Relaxed structures: Cd2Hg2ZnTe5

The amount of Sb in Cd2Hg2ZnTe5 was varied, by putting it in place of one Te atom (site 1 of 5) in cells of 30 and 10 atoms. In each cell the atoms and the lattice relaxed.

Cd2Hg2ZnTe5 (R3m), relaxed in r2SCAN (VASP):
{"group": "R3m", "cell": {"a": 4.577, "c": 56.229}, "sites": [["Cd", "3a", 0, 0, 0.2021], ["Cd", "3a", 0, 0, 0.3991], ["Hg", "3a", 0, 0, 0.8004], ["Hg", "3a", 0, 0, 0.9974], ["Te", "3a", 0, 0, 0.1517], ["Te", "3a", 0, 0, 0.3488], ["Te", "3a", 0, 0, 0.5531], ["Te", "3a", 0, 0, 0.75], ["Te", "3a", 0, 0, 0.9469], ["Zn", "3a", 0, 0, 0.6004]]}

Cd2Hg2ZnTe5 (R3m), relaxed in PBEsol (VASP):
{"group": "R3m", "cell": {"a": 4.537, "c": 55.713}, "sites": [["Cd", "3a", 0, 0, 0.6008], ["Cd", "3a", 0, 0, 0.798], ["Hg", "3a", 0, 0, 0.0026], ["Hg", "3a", 0, 0, 0.1995], ["Te", "3a", 0, 0, 0.0531], ["Te", "3a", 0, 0, 0.2499], ["Te", "3a", 0, 0, 0.447], ["Te", "3a", 0, 0, 0.6512], ["Te", "3a", 0, 0, 0.8483], ["Zn", "3a", 0, 0, 0.3997]]}

Cd2Hg2ZnTe5 (R3m), relaxed in rev-vdW-DF2 (CP2K):
{"group": "R3m", "cell": {"a": 4.63, "c": 56.952}, "sites": [["Cd", "3a", 0, 0, 0.2021], ["Cd", "3a", 0, 0, 0.3992], ["Hg", "3a", 0, 0, 0.8004], ["Hg", "3a", 0, 0, 0.9973], ["Te", "3a", 0, 0, 0.1519], ["Te", "3a", 0, 0, 0.3489], ["Te", "3a", 0, 0, 0.5531], ["Te", "3a", 0, 0, 0.75], ["Te", "3a", 0, 0, 0.9468], ["Zn", "3a", 0, 0, 0.6003]]}

Sb substituting for Te (site 1 of 5) in Cd2Hg2ZnTe5 (R3m), 6.67% Sb, relaxed in r2SCAN (VASP):
30
Lattice="-6.8543 -3.9573 -0.0383 -0.001 -7.9129 -0.0191 2.363 1.3643 18.7287" pbc="T T T"
Hg -4.569 -7.912 0.123
Hg -2.283 -3.957 0.142
Hg -0.021 -0.012 0.353
Te -4.557 -7.906 2.945
Te -2.272 -3.949 2.964
Sb 0.02 0.011 3.057
Zn -4.613 -5.244 3.646
Zn -2.229 -1.287 3.636
Zn 0.005 -5.328 3.665
Te -4.516 -5.268 6.341
Te -2.263 -1.307 6.342
Te 0.033 -5.232 6.36
Cd -2.234 -6.59 7.324
Cd -4.554 -2.629 7.314
Cd 0.029 -2.596 7.343
Te -2.228 -6.565 10.165
Te -4.522 -2.611 10.157
Te 0.053 -2.602 10.184
Hg -4.519 -7.889 11.153
Hg -2.238 -3.925 11.172
Hg 0.046 0.027 11.214
Te -4.511 -7.888 13.982
Te -2.233 -3.918 14.001
Te 0.058 0.034 14.037
Cd -4.513 -5.256 14.992
Cd 0.045 -5.236 15.012
Cd -2.231 -1.288 15.029
Te -4.489 -5.21 17.806
Te 0.097 -5.238 17.825
Te -2.228 -1.286 17.844

Sb substituting for Te (site 1 of 5) in Cd2Hg2ZnTe5 (R3m), 6.67% Sb, relaxed in PBEsol (VASP):
30
Lattice="-6.7945 -3.9228 -0.0408 -0.0011 -7.8436 -0.0204 2.3483 1.3558 18.5351" pbc="T T T"
Hg -4.53 -7.844 0.115
Hg -2.265 -3.922 0.136
Hg -0.023 -0.013 0.329
Te -4.512 -7.834 2.915
Te -2.247 -3.912 2.935
Sb 0.023 0.013 3.026
Zn 0.014 -5.271 3.615
Zn -4.559 -5.196 3.595
Zn -2.21 -1.276 3.595
Te -4.476 -5.221 6.27
Te 0.034 -5.187 6.29
Te -2.243 -1.295 6.278
Cd -2.216 -6.53 7.246
Cd -4.514 -2.606 7.239
Cd 0.03 -2.575 7.267
Te -2.207 -6.507 10.058
Te -4.481 -2.587 10.052
Te 0.055 -2.579 10.078
Hg -4.478 -7.818 11.035
Hg -2.217 -3.89 11.056
Hg 0.047 0.027 11.096
Te -4.467 -7.817 13.838
Te -2.21 -3.881 13.858
Te 0.062 0.036 13.895
Cd -4.471 -5.207 14.837
Cd 0.048 -5.189 14.857
Cd -2.208 -1.275 14.876
Te -4.443 -5.161 17.624
Te 0.102 -5.188 17.644
Te -2.205 -1.273 17.665

Sb substituting for Te (site 1 of 5) in Cd2Hg2ZnTe5 (R3m), 6.67% Sb, relaxed in rev-vdW-DF2 (CP2K):
30
Lattice="-6.9339 -4.0033 -0.0466 -0.0012 -8.0046 -0.0233 2.4066 1.3894 18.965" pbc="T T T"
Hg -4.607 -7.996 0.108
Hg -2.295 -3.994 0.132
Hg -0.012 -0.007 0.377
Te -4.627 -8.013 2.976
Te -2.321 -4.002 2.999
Sb 0.005 0.003 3.125
Zn -0.028 -5.389 3.707
Zn -4.682 -5.335 3.684
Zn -2.276 -1.314 3.681
Te -4.556 -5.334 6.411
Te 0.035 -5.28 6.435
Te -2.287 -1.32 6.422
Cd -2.246 -6.666 7.416
Cd -4.611 -2.662 7.382
Cd 0.036 -2.613 7.439
Te -2.231 -6.632 10.283
Te -4.561 -2.633 10.259
Te 0.074 -2.617 10.306
Hg -4.551 -7.974 11.275
Hg -2.249 -3.956 11.299
Hg 0.07 0.041 11.37
Te -4.548 -7.975 14.145
Te -2.248 -3.953 14.168
Te 0.075 0.043 14.227
Cd -4.548 -5.318 15.172
Cd 0.053 -5.281 15.195
Cd -2.246 -1.297 15.218
Te 0.133 -5.284 18.039
Te -4.511 -5.247 18.016
Te -2.236 -1.291 18.063

Sb substituting for Te (site 1 of 5) in Cd2Hg2ZnTe5 (R3m), 20% Sb, relaxed in r2SCAN (VASP):
10
Lattice="2.271 3.9357 -0.0005 4.5439 -0.0011 -0.0005 0.0014 2.6253 -18.8438" pbc="T T T"
Hg 4.547 2.625 -18.546
Sb 4.547 2.625 -15.823
Zn 4.545 5.249 -15.164
Te 4.544 5.248 -12.462
Cd 2.272 3.936 -11.437
Te 2.27 3.935 -8.6
Hg 4.541 2.622 -7.557
Te 4.544 2.623 -4.739
Cd 2.272 1.312 -3.704
Te 2.273 1.313 -0.901

Sb substituting for Te (site 1 of 5) in Cd2Hg2ZnTe5 (R3m), 20% Sb, relaxed in PBEsol (VASP):
10
Lattice="2.2533 3.9024 -0.0001 4.5062 0.0002 -0.0001 0.0007 2.6018 -18.6385" pbc="T T T"
Hg 4.505 2.601 -18.36
Sb 4.509 2.603 -15.645
Zn 4.51 5.205 -15.004
Te 4.507 5.203 -12.329
Cd 2.254 3.903 -11.314
Te 2.253 3.902 -8.505
Hg 4.506 2.601 -7.476
Te 4.506 2.602 -4.681
Cd 2.254 1.301 -3.659
Te 2.252 1.3 -0.879
